Crystal record: MgYPd4SnPb (C2/m)

MgYPd4SnPb was built from MgYPd4Sn2 (R-3m) by replacing 50% of the Sn by Pb in an ordered pattern.

How was it computed?
VASP relaxed the cell in r2SCAN, with PBE PAW potentials (Mg, Y_sv, Pd, Sn_d, Pb_d), a 450 eV cutoff, Gaussian smearing of 0.1 eV. A copy was also relaxed with PBEsol (VASP) and the machine-learned potential SevenNet-0.

Computing times, on virtual CPUs of a shared Intel Xeon server
Method | k-points | One run
r2SCAN (VASP) | 7×4×7 | 5.3 min on 16 CPUs
PBEsol (VASP) | 7×4×7 | 3.7 min on 8 CPUs
SevenNet-0 | n/a | under 1 s on 1 CPU
One run is the wall time to compute the 16-atom cell from scratch, at fixed geometry with those k-points, plus any analysis of its bands, orbitals and charges, which differs between methods.

The density of states is a broadened average over interpolated bands, and can be 20% or more from the value at the Fermi level itself. The k-mesh alone can make changes of about 3% in the density of states, so its trend here is hardly resolved.

Where are the atoms?
The crystal is monoclinic, C2/m (No. 12), with a = 15.734 Å, b = 4.684 Å, c = 8.178 Å, β = 99.5°. Its sites are Mg 2c (0, 0, 1/2), 2b (0, 1/2, 0); Y 4i (0.2520, 0, 0.244); Pd 4i (0.0629, 0, 0.201), 4i (0.4471, 0, 0.324), 4i (0.1814, 0, 0.550), 4i (0.6703, 0, 0.070); Pb 4i (0.1219, 0, 0.873); Sn 4i (0.3754, 0, 0.620).

What is known of its stability?
At 0 K, SevenNet-0 finds a vibration that is very soft or unstable.

What does the calculation predict?
Method | Formation energy (eV/atom) | Volume per atom (Å³) | Bulk modulus (GPa) | Density of states within 0.4 eV of E_F (states/eV per atom)
r2SCAN | −0.684 | 18.57 | n/a | 0.40
PBEsol | −0.680 | 18.12 | n/a | 0.42
SevenNet-0 | −0.659 | 19.19 | 92 | n/a

It has no band gap in r2SCAN.